Ta3NbP4 (P3m1)

Ta3NbP4 was derived from Ta3NbN4 (P3m1; itself made from TaN by substitution) by replacing N by P.

Method
VASP relaxed the cell in r2SCAN, with PBE PAW potentials (P, Nb_sv, Ta_pv), a 520 eV cutoff, Gaussian smearing of 0.1 eV. A copy was also relaxed with PBE (VASP).

Computing times, on virtual CPUs of a shared server
Method | k-points | One run
r2SCAN (VASP) | 11×11×3 | not given
r2SCAN (GPAW) | 11×11×3 | 6.7 min on 8 CPUs
PBE (VASP) | 11×11×3 | not given
LAK (VASP) | 11×11×3 | not given
One run is the wall time to compute the 8-atom cell from scratch, at fixed geometry with those k-points, plus any analysis of its bands, orbitals and charges, which differs between methods.

A machine-learned potential finds that this structure, once disturbed, distorts and gains at least 613 meV per atom. The density of states is a broadened average over interpolated bands, and can be 20% or more from the value at the Fermi level itself. The orbitals' densities at the program's own Fermi level add up to more than the r2SCAN density of states. Two such values in three are over 10% too low, and some by half. The formation energy's elemental references include orthorhombic P.

Structure
data_Ta3NbP4
_symmetry_space_group_name_H-M 'P3m1'
_symmetry_Int_Tables_number 156
_cell_length_a 3.467
_cell_length_b 3.467
_cell_length_c 15.111
_cell_angle_alpha 90
_cell_angle_beta 90
_cell_angle_gamma 120
loop_
_atom_site_label
_atom_site_fract_x
_atom_site_fract_y
_atom_site_fract_z
P1 0 0 0.8241
P2 0.3333 0.6667 0.5748
P3 0 0 0.3236
P4 0.3333 0.6667 0.0741
Nb1 0 0 0.4836
Ta1 0 0 0.9831
Ta2 0.3333 0.6667 0.7333
Ta3 0.3333 0.6667 0.2334

Properties
Property | r2SCAN | PBE
Formation energy (eV/atom) | −0.182 | −0.125
Volume per atom (Å³) | 19.66 | 19.49
Density of states at E_F (states/eV per atom) | 0.41 | 0.42

It has no band gap in r2SCAN, and the states at the Fermi level are mainly Ta d and Nb d. The machine-learned potential MACE-MPA-0 has no result, as it relaxes the crystal to another structure.